Relaxed structures: Mg4SSe3

One point defect at a time was put into Mg4SSe3: Mg vacancy (site 2 of 4); S vacancy; Se vacancy (site 2 of 3). The perfect cell has 32 atoms. Its lattice was held, and the atoms relaxed.

A neutral Mg vacancy (site 2 of 4) in Mg4SSe3 (R3m), 32-atom cell, spin-polarized, relaxed in LDA (VASP):
{"group": "R3m", "cell": {"a": 8.211, "c": 40.289}, "sites": [["Mg", "3a", 0, 0, 0.2494], ["Mg", "3a", 0, 0, 0.5023], ["Mg", "3a", 0, 0, 0.998], ["Mg", "9b", 0.0043, 0.5022, 0.9965], ["Mg", "9b", 0.0075, 0.5038, 0.7527], ["Mg", "9b", 0.0176, 0.5088, 0.4996], ["Mg", "9b", 0.1675, 0.335, 0.5866], ["S", "3a", 0, 0, 0.3098], ["S", "9b", 0.1669, 0.3339, 0.6469], ["Se", "3a", 0, 0, 0.0614], ["Se", "3a", 0, 0, 0.5655], ["Se", "3a", 0, 0, 0.8041], ["Se", "9b", 0.0017, 0.5008, 0.8149], ["Se", "9b", 0.0052, 0.5026, 0.5632], ["Se", "9b", 0.0318, 0.5159, 0.0598]]}

A neutral S vacancy in Mg4SSe3 (R3m), 32-atom cell, relaxed in LDA (VASP):
{"group": "R3m", "cell": {"a": 8.211, "c": 40.289}, "sites": [["Mg", "3a", 0, 0, 0.0009], ["Mg", "3a", 0, 0, 0.2482], ["Mg", "3a", 0, 0, 0.497], ["Mg", "3a", 0, 0, 0.7617], ["Mg", "9b", 0.0078, 0.5039, 0.4955], ["Mg", "9b", 0.1668, 0.3335, 0.5822], ["Mg", "9b", 0.1674, 0.3349, 0.3351], ["Mg", "9b", 0.1678, 0.3355, 0.0856], ["S", "9b", 0.1668, 0.3335, 0.1459], ["Se", "3a", 0, 0, 0.064], ["Se", "3a", 0, 0, 0.3123], ["Se", "3a", 0, 0, 0.5602], ["Se", "9b", 0.0003, 0.5002, 0.3121], ["Se", "9b", 0.0024, 0.5012, 0.559], ["Se", "9b", 0.1715, 0.3431, 0.3987]]}

A neutral Se vacancy (site 2 of 3) in Mg4SSe3 (R3m), 32-atom cell, relaxed in LDA (VASP):
{"group": "R3m", "cell": {"a": 8.211, "c": 40.289}, "sites": [["Mg", "3a", 0, 0, 0.2509], ["Mg", "3a", 0, 0, 0.5005], ["Mg", "3a", 0, 0, 0.7572], ["Mg", "3a", 0, 0, 0.9975], ["Mg", "9b", 0.0279, 0.514, 0.4983], ["Mg", "9b", 0.1671, 0.3343, 0.5859], ["Mg", "9b", 0.1673, 0.3345, 0.3315], ["Mg", "9b", 0.1674, 0.3347, 0.0827], ["S", "3a", 0, 0, 0.3124], ["S", "9b", 0.1667, 0.3334, 0.6463], ["Se", "3a", 0, 0, 0.0607], ["Se", "3a", 0, 0, 0.5639], ["Se", "9b", 0.003, 0.5015, 0.8126], ["Se", "9b", 0.0038, 0.5019, 0.5621], ["Se", "9b", 0.1709, 0.3418, 0.3955]]}
